Relaxed structures: MgMn6Sn6

In MgMn6Sn6, the spins of the Mn atoms were started parallel, alternating in sign from one plane of Mn to the next, or absent. Indices refer to the conventional cell of the ordered crystal (P6/mmm). The atoms, the lattice and the sizes of the moments relaxed in each state.

MgMn6Sn6 (P6/mmm), spins ferromagnetic, relaxed in PBE (VASP):
{"group": "P6/mmm", "cell": {"a": 5.443, "c": 8.985}, "sites": [["Mg", "1a", 0, 0, 0], ["Mn", "6i", 0, 0.5, 0.249], ["Sn", "2c", "1/3", "2/3", 0], ["Sn", "2d", "1/3", "2/3", 0.5], ["Sn", "2e", 0, 0, 0.3224]]}

MgMn6Sn6 (P6/mmm), spins alternating (0001) planes, relaxed in PBE (VASP):
{"group": "P6/mmm", "cell": {"a": 5.46, "c": 8.969}, "sites": [["Mg", "1a", 0, 0, 0], ["Mn", "6i", 0, 0.5, 0.2491], ["Sn", "2c", "1/3", "2/3", 0], ["Sn", "2d", "1/3", "2/3", 0.5], ["Sn", "2e", 0, 0, 0.3272]]}

MgMn6Sn6 (started in P6/mmm), spins alternating (10-11) planes, relaxed in PBE (VASP):
{"group": "Cmm2", "cell": {"a": 5.479, "b": 9.455, "c": 9.128}, "sites": [["Mg", "2a", 0, 0, 0.9999], ["Mn", "2b", 0, 0.5, 0.2479], ["Mn", "2b", 0, 0.5, 0.7522], ["Mn", "4c", 0.25, 0.25, 0.2491], ["Mn", "4c", 0.25, 0.25, 0.7509], ["Sn", "2a", 0, 0, 0.3239], ["Sn", "2a", 0, 0, 0.6759], ["Sn", "4e", 0, 0.3314, 0], ["Sn", "4e", 0, 0.3341, 0.5]]}

MgMn6Sn6 (P6/mmm), no spin, relaxed in PBE (VASP):
{"group": "P6/mmm", "cell": {"a": 5.31, "c": 8.87}, "sites": [["Mg", "1a", 0, 0, 0], ["Mn", "6i", 0, 0.5, 0.2468], ["Sn", "2c", "1/3", "2/3", 0], ["Sn", "2d", "1/3", "2/3", 0.5], ["Sn", "2e", 0, 0, 0.3307]]}
